Relaxed structures: Bi5SbS9

Biaxial strain was applied to a sheet of Bi5SbS9 in its plane. Positive strain is tensile. Only the atoms relaxed in the strained cells.

A sheet of Bi5SbS9, relaxed in PBEsol (VASP):
15
Lattice="6.8776 0 0 -3.4388 5.9562 0 0 0 19.6508" pbc="T T F"
S 4.585 0 6.538
S 1.146 1.985 6.548
S -2.293 3.971 6.548
Bi 6.876 0 7.998
Bi 3.439 1.984 7.998
Bi 0.001 3.972 7.998
S 2.253 0 9.859
S -1.127 2.02 9.859
S 2.312 3.937 9.859
Sb 4.585 0 11.717
Bi 1.146 1.985 11.671
Bi -2.293 3.971 11.671
S 6.758 0 13.112
S 3.499 1.882 13.112
S 0.06 4.074 13.112

A sheet of Bi5SbS9, +1% biaxial strain in its plane, relaxed in PBE (GPAW):
15
Lattice="7.0581 0 0 -3.5291 6.1125 0 0 0 19.6508" pbc="T T F"
S 4.705 0 6.551
S 1.176 2.038 6.564
S -2.353 4.075 6.564
Bi 7.057 0 7.984
Bi 3.53 2.036 7.984
Bi 0.001 4.076 7.984
S 2.268 0 9.856
S -1.134 2.111 9.856
S 2.395 4.002 9.856
Bi 1.176 2.038 11.665
Bi -2.353 4.075 11.665
Sb 4.705 0 11.769
S 6.921 0 13.102
S 3.598 1.918 13.102
S 0.069 4.194 13.102

A sheet of Bi5SbS9, +1% biaxial strain in its plane, relaxed in PBEsol (VASP):
15
Lattice="6.9471 0 0 -3.4735 6.0163 0 0 0 19.6508" pbc="T T F"
S 4.631 0 6.577
S 1.158 2.005 6.587
S -2.316 4.011 6.587
Bi 6.945 0 8.014
Bi 3.474 2.004 8.014
Bi 0.001 4.012 8.014
S 2.262 0 9.859
S -1.131 2.052 9.859
S 2.343 3.964 9.859
Sb 4.631 0 11.699
Bi 1.158 2.005 11.655
Bi -2.316 4.011 11.655
S 6.818 0 13.074
S 3.538 1.894 13.074
S 0.065 4.123 13.074

A sheet of Bi5SbS9, +2% biaxial strain in its plane, relaxed in PBE (GPAW):
15
Lattice="7.128 0 0 -3.564 6.173 0 0 0 19.6508" pbc="T T F"
S 4.752 0 6.59
S 1.188 2.058 6.601
S -2.376 4.115 6.601
Bi 7.127 0 7.998
Bi 3.564 2.057 7.998
Bi 0 4.116 7.998
S 2.269 0 9.855
S -1.134 2.15 9.855
S 2.43 4.023 9.855
Bi 1.188 2.058 11.65
Bi -2.376 4.115 11.65
Sb 4.752 0 11.754
S 6.977 0 13.065
S 3.64 1.927 13.065
S 0.076 4.246 13.065

A sheet of Bi5SbS9, +2% biaxial strain in its plane, relaxed in PBEsol (VASP):
15
Lattice="7.0159 0 0 -3.5079 6.0759 0 0 0 19.6508" pbc="T T F"
S 4.677 0 6.617
S 1.169 2.025 6.627
S -2.339 4.051 6.627
Bi 7.014 0 8.031
Bi 3.509 2.023 8.031
Bi 0.001 4.052 8.031
S 2.268 0 9.859
S -1.134 2.087 9.859
S 2.374 3.989 9.859
Bi 1.169 2.025 11.638
Bi -2.339 4.051 11.638
Sb 4.677 0 11.682
S 6.875 0 13.035
S 3.578 1.904 13.035
S 0.07 4.172 13.035

A sheet of Bi5SbS9, +3% biaxial strain in its plane, relaxed in PBE (GPAW):
15
Lattice="7.1979 0 0 -3.5989 6.2336 0 0 0 19.6508" pbc="T T F"
S 4.799 0 6.631
S 1.2 2.078 6.637
S -2.399 4.156 6.637
Bi 0.001 0 8.011
Bi 3.598 2.079 8.011
Bi 0 4.155 8.011
S 2.265 0 9.856
S -1.133 2.194 9.856
S 2.466 4.04 9.856
Bi 1.2 2.078 11.635
Bi -2.399 4.156 11.635
Sb 4.799 0 11.739
S 7.031 0 13.029
S 3.683 1.933 13.029
S 0.084 4.3 13.029

A sheet of Bi5SbS9, +3% biaxial strain in its plane, relaxed in PBEsol (VASP):
15
Lattice="7.0846 0 0 -3.5423 6.1355 0 0 0 19.6508" pbc="T T F"
S 4.723 0 6.658
S 1.181 2.045 6.666
S -2.362 4.09 6.666
Bi 7.083 0 8.047
Bi 3.543 2.044 8.047
Bi 0.001 4.092 8.047
S 2.269 0 9.859
S -1.135 2.125 9.859
S 2.408 4.01 9.859
Bi 1.181 2.045 11.621
Bi -2.362 4.09 11.621
Sb 4.723 0 11.665
S 6.93 0 12.996
S 3.62 1.911 12.996
S 0.077 4.224 12.996
